Relaxed structures: Ga4NAs3

Hydrostatic pressure was applied to Ga4NAs3. The atoms and the lattice relaxed at each pressure.

Ga4NAs3 (Cmmm), at 4 GPa, relaxed in PBE (VASP):
{"group": "Cmmm", "cell": {"a": 7.481, "b": 10.14, "c": 3.473}, "sites": [["As", "2c", 0, 0.5, 0.5], ["As", "4e", 0.25, 0.25, 0], ["Ga", "4g", 0.2101, 0, 0], ["Ga", "4j", 0, 0.2242, 0.5], ["N", "2d", 0, 0, 0.5]]}

Ga4NAs3 (Cmmm), at 8 GPa, relaxed in PBE (VASP):
{"group": "Cmmm", "cell": {"a": 7.413, "b": 10.011, "c": 3.42}, "sites": [["As", "2c", 0, 0.5, 0.5], ["As", "4e", 0.25, 0.25, 0], ["Ga", "4g", 0.2092, 0, 0], ["Ga", "4j", 0, 0.2267, 0.5], ["N", "2d", 0, 0, 0.5]]}

Ga4NAs3 (Cmmm), at 12 GPa, relaxed in PBE (VASP):
{"group": "Cmmm", "cell": {"a": 7.349, "b": 9.905, "c": 3.378}, "sites": [["As", "2c", 0, 0.5, 0.5], ["As", "4e", 0.25, 0.25, 0], ["Ga", "4g", 0.2092, 0, 0], ["Ga", "4j", 0, 0.2279, 0.5], ["N", "2d", 0, 0, 0.5]]}
